Relaxed structures: HfTiN2

Shear strain was applied to HfTiN2 between [100] and [001]. The strain is the decrease of the right angle between them, in hundredths of a radian. Indices refer to the conventional cell of the ordered crystal (P4/mmm). On the cubic axes of the simpler crystal in which Hf and Ti aren't told apart, [001] is of the type <100> and [100] is of the type <110>. Only the atoms relaxed in the strained cells.

HfTiN2 (P4/mmm), relaxed in PW91 (VASP):
{"group": "P4/mmm", "cell": {"a": 3.125, "c": 4.417}, "sites": [["Hf", "1c", 0.5, 0.5, 0], ["N", "1a", 0, 0, 0], ["N", "1d", 0.5, 0.5, 0.5], ["Ti", "1b", 0, 0, 0.5]]}

HfTiN2 (P4/mmm), relaxed in LAK (VASP):
{"group": "P4/mmm", "cell": {"a": 3.135, "c": 4.427}, "sites": [["Hf", "1c", 0.5, 0.5, 0], ["N", "1a", 0, 0, 0], ["N", "1d", 0.5, 0.5, 0.5], ["Ti", "1b", 0, 0, 0.5]]}

HfTiN2 (P4/mmm), relaxed in vdW-DF (SIESTA):
{"group": "P4/mmm", "cell": {"a": 3.16, "c": 4.466}, "sites": [["Hf", "1c", 0.5, 0.5, 0], ["N", "1a", 0, 0, 0], ["N", "1d", 0.5, 0.5, 0.5], ["Ti", "1b", 0, 0, 0.5]]}

HfTiN2 (P4/mmm), +1.2% shear strain between [100] and [001], relaxed in r2SCAN (VASP):
{"group": "P2/m", "cell": {"a": 3.111, "b": 3.111, "c": 4.396, "beta": 90.69}, "sites": [["Hf", "1e", 0.5, 0.5, 0], ["N", "1a", 0, 0, 0], ["N", "1h", 0.5, 0.5, 0.5], ["Ti", "1c", 0, 0, 0.5]]}

HfTiN2 (P4/mmm), +1.2% shear strain between [100] and [001], relaxed in LDA (GPAW):
{"group": "P2/m", "cell": {"a": 3.074, "b": 3.073, "c": 4.344, "beta": 90.69}, "sites": [["Hf", "1e", 0.5, 0.5, 0], ["N", "1a", 0, 0, 0], ["N", "1h", 0.5, 0.5, 0.5], ["Ti", "1c", 0, 0, 0.5]]}

HfTiN2 (P4/mmm), +1.2% shear strain between [100] and [001], relaxed in LAK (VASP):
{"group": "P2/m", "cell": {"a": 3.135, "b": 3.135, "c": 4.427, "beta": 90.69}, "sites": [["Hf", "1e", 0.5, 0.5, 0], ["N", "1a", 0, 0, 0], ["N", "1h", 0.5, 0.5, 0.5], ["Ti", "1c", 0, 0, 0.5]]}

HfTiN2 (P4/mmm), +1.2% shear strain between [100] and [001], relaxed in vdW-DF (SIESTA):
{"group": "P2/m", "cell": {"a": 3.16, "b": 3.16, "c": 4.466, "beta": 90.69}, "sites": [["Hf", "1e", 0.5, 0.5, 0], ["N", "1a", 0, 0, 0], ["N", "1h", 0.5, 0.5, 0.5], ["Ti", "1c", 0, 0, 0.5]]}

HfTiN2 (P4/mmm), +2.4% shear strain between [100] and [001], relaxed in r2SCAN (VASP):
{"group": "P2/m", "cell": {"a": 3.111, "b": 3.111, "c": 4.397, "beta": 91.38}, "sites": [["Hf", "1e", 0.5, 0.5, 0], ["N", "1a", 0, 0, 0], ["N", "1h", 0.5, 0.5, 0.5], ["Ti", "1c", 0, 0, 0.5]]}

HfTiN2 (P4/mmm), +2.4% shear strain between [100] and [001], relaxed in LDA (GPAW):
{"group": "P2/m", "cell": {"a": 3.074, "b": 3.073, "c": 4.345, "beta": 91.38}, "sites": [["Hf", "1e", 0.5, 0.5, 0], ["N", "1a", 0, 0, 0], ["N", "1h", 0.5, 0.5, 0.5], ["Ti", "1c", 0, 0, 0.5]]}

HfTiN2 (P4/mmm), +2.4% shear strain between [100] and [001], relaxed in LAK (VASP):
{"group": "P2/m", "cell": {"a": 3.135, "b": 3.135, "c": 4.428, "beta": 91.38}, "sites": [["Hf", "1e", 0.5, 0.5, 0], ["N", "1a", 0, 0, 0], ["N", "1h", 0.5, 0.5, 0.5], ["Ti", "1c", 0, 0, 0.5]]}

HfTiN2 (P4/mmm), +2.4% shear strain between [100] and [001], relaxed in vdW-DF (SIESTA):
{"group": "P2/m", "cell": {"a": 3.161, "b": 3.16, "c": 4.466, "beta": 91.38}, "sites": [["Hf", "1e", 0.5, 0.5, 0], ["N", "1a", 0, 0, 0], ["N", "1h", 0.5, 0.5, 0.5], ["Ti", "1c", 0, 0, 0.5]]}

HfTiN2 (P4/mmm), +3.6% shear strain between [100] and [001], relaxed in r2SCAN (VASP):
{"group": "P2/m", "cell": {"a": 3.111, "b": 3.111, "c": 4.397, "beta": 92.06}, "sites": [["Hf", "1e", 0.5, 0.5, 0], ["N", "1a", 0, 0, 0], ["N", "1h", 0.5, 0.5, 0.5], ["Ti", "1c", 0, 0, 0.5]]}

HfTiN2 (P4/mmm), +3.6% shear strain between [100] and [001], relaxed in LDA (GPAW):
{"group": "P2/m", "cell": {"a": 3.074, "b": 3.073, "c": 4.345, "beta": 92.06}, "sites": [["Hf", "1e", 0.5, 0.5, 0], ["N", "1a", 0, 0, 0], ["N", "1h", 0.5, 0.5, 0.5], ["Ti", "1c", 0, 0, 0.5]]}

HfTiN2 (P4/mmm), +3.6% shear strain between [100] and [001], relaxed in PW91 (VASP):
{"group": "P2/m", "cell": {"a": 3.126, "b": 3.125, "c": 4.417, "beta": 92.06}, "sites": [["Hf", "1e", 0.5, 0.5, 0], ["N", "1a", 0, 0, 0], ["N", "1h", 0.5, 0.5, 0.5], ["Ti", "1c", 0, 0, 0.5]]}

HfTiN2 (P4/mmm), +3.6% shear strain between [100] and [001], relaxed in LAK (VASP):
{"group": "P2/m", "cell": {"a": 3.135, "b": 3.135, "c": 4.428, "beta": 92.06}, "sites": [["Hf", "1e", 0.5, 0.5, 0], ["N", "1a", 0, 0, 0], ["N", "1h", 0.5, 0.5, 0.5], ["Ti", "1c", 0, 0, 0.5]]}

HfTiN2 (P4/mmm), +3.6% shear strain between [100] and [001], relaxed in vdW-DF (SIESTA):
{"group": "P2/m", "cell": {"a": 3.161, "b": 3.16, "c": 4.466, "beta": 92.06}, "sites": [["Hf", "1e", 0.5, 0.5, 0], ["N", "1a", 0, 0, 0], ["N", "1h", 0.5, 0.5, 0.5], ["Ti", "1c", 0, 0, 0.5]]}
